Relaxed structures: TmAl3B4O12

In TmAl3B4O12, one O atom in 24 (site 1 of 3) was replaced by N, P or As. All runs used one cell of 40 atoms, in which the atoms and the lattice relaxed.

N substituting for O (site 1 of 3) in TmAl3B4O12 (R32), 1 in 24, spin-polarized, relaxed in PBEsol:
40
Lattice="0 5.3648 4.8219 4.6653 2.6759 -4.8147 -4.6653 2.6759 -4.8147" pbc="T T T"
O -0.743 4.15 -5.998
B -0.068 5.355 -6.017
N 1.361 5.355 -6.017
O -0.743 6.56 -6.035
Al 2.615 6.233 -4.788
Tm 0.011 10.693 -4.803
O 0.707 3.632 -3.772
O -1.87 5.626 -3.754
O 1.185 6.835 -3.711
O -1.897 3.278 -3.632
B 2.07 3.564 -3.604
B -2.595 4.47 -3.614
O 2.768 4.756 -3.587
O -0.847 8.037 -3.606
B 0.538 8.037 -3.606
O 2.796 2.408 -3.464
O 1.185 9.24 -3.5
O -3.959 4.402 -3.446
Al -2.051 1.802 -2.431
Tm 0.011 5.382 -2.409
Al 4.145 5.358 -2.402
Al -2.083 8.922 -2.401
O 1.171 1.465 -1.343
O -3.966 6.288 -1.35
O 2.787 8.332 -1.341
O -0.831 2.679 -1.202
B 0.542 2.679 -1.202
O 2.766 5.985 -1.188
B -2.601 6.225 -1.202
B 2.064 7.174 -1.195
O -1.9 7.414 -1.208
O 1.171 3.894 -1.061
O -1.879 5.067 -1.056
O 0.699 7.111 -1.047
Al 2.583 4.477 0.005
Al -0.52 8.041 0.006
O -0.682 4.164 1.213
B 0.01 5.362 1.209
O 1.394 5.362 1.209
O -0.682 6.559 1.205
